Relaxed structures: Mg2Ag3Cd3

One point defect at a time was put into Mg2Ag3Cd3: Ag-on-Mg antisite (site 2 of 2); Cd vacancy. The perfect cell has 24 atoms. Its lattice was held, and the atoms relaxed.

Mg2Ag3Cd3 (P-6m2), relaxed in PBEsol (VASP):
{"group": "P-6m2", "cell": {"a": 5.972, "c": 4.771}, "sites": [["Ag", "3k", 0.1678, 0.3355, 0.5], ["Cd", "3j", 0.3285, 0.1642, 0], ["Mg", "1c", "1/3", "2/3", 0], ["Mg", "1f", "2/3", "1/3", 0.5]]}

A neutral Ag-on-Mg antisite (site 2 of 2) in Mg2Ag3Cd3 (P-6m2), 24-atom cell, relaxed in r2SCAN (VASP):
{"group": "R32", "cell": {"a": 10.441, "c": 14.433}, "sites": [["Ag", "3b", 0, 0, 0.5], ["Ag", "9d", 0, 0.8343, 0], ["Ag", "18f", 0.0012, 0.8361, 0.3316], ["Cd", "9e", 0, 0.5038, 0.5], ["Cd", "18f", 0.0042, 0.5034, 0.1662], ["Mg", "6c", 0, 0, 0.1648], ["Mg", "9d", 0, 0.3311, 0]]}

A neutral Ag-on-Mg antisite (site 2 of 2) in Mg2Ag3Cd3 (P-6m2), 24-atom cell, relaxed in PBEsol (VASP):
{"group": "R32", "cell": {"a": 10.344, "c": 14.312}, "sites": [["Ag", "3b", 0, 0, 0.5], ["Ag", "9d", 0, 0.8337, 0], ["Ag", "18f", 0.0011, 0.8359, 0.3319], ["Cd", "9e", 0, 0.504, 0.5], ["Cd", "18f", 0.0044, 0.5037, 0.166], ["Mg", "6c", 0, 0, 0.165], ["Mg", "9d", 0, 0.3313, 0]]}

A neutral Cd vacancy in Mg2Ag3Cd3 (P-6m2), 24-atom cell, relaxed in r2SCAN (VASP):
23
Lattice="6.0278 0 4.8111 -3.0139 5.2203 4.8111 -3.0139 -5.2203 4.8111" pbc="T T T"
Ag -1.495 -0.889 2.427
Ag -0.036 1.743 2.434
Mg -2.921 -1.832 4.794
Mg 3.055 -1.716 4.811
Cd 1.484 0.884 4.792
Cd -2.949 3.597 4.809
Cd 0.025 -1.714 4.861
Cd -1.51 0.903 4.871
Mg -0.108 -3.584 7.1
Ag 2.979 -3.462 7.193
Ag -1.567 -0.904 7.217
Ag 1.545 -0.861 7.219
Mg 3.009 1.737 7.217
Ag 0.027 1.769 7.214
Ag -1.509 4.311 7.24
Mg -3.158 1.699 7.333
Cd 1.641 -4.353 9.625
Cd 0.027 -1.759 9.563
Mg -3.046 -1.614 9.639
Cd 1.508 0.843 9.641
Cd -1.472 0.879 9.572
Ag -1.518 -0.85 12.007
Ag 1.492 -0.903 12

A neutral Cd vacancy in Mg2Ag3Cd3 (P-6m2), 24-atom cell, relaxed in PBEsol (VASP):
23
Lattice="5.972 0 4.7707 -2.986 5.1719 4.7707 -2.986 -5.1719 4.7707" pbc="T T T"
Ag -1.482 -0.875 2.407
Ag -0.038 1.724 2.418
Mg -2.892 -1.821 4.758
Cd 0.027 -1.686 4.817
Mg 3.026 -1.701 4.771
Cd -1.499 0.895 4.831
Cd 1.471 0.879 4.755
Cd -2.923 3.565 4.773
Mg -0.111 -3.549 7.031
Ag 2.949 -3.434 7.129
Ag -1.544 -0.891 7.156
Ag 1.527 -0.854 7.159
Ag 0.024 1.749 7.153
Mg 2.984 1.723 7.156
Ag -1.499 4.271 7.183
Mg -3.129 1.679 7.281
Cd 1.626 -4.314 9.539
Cd 0.025 -1.745 9.481
Cd -1.446 0.866 9.495
Mg -3.023 -1.594 9.554
Cd 1.497 0.834 9.557
Ag 1.474 -0.895 11.894
Ag -1.498 -0.846 11.905
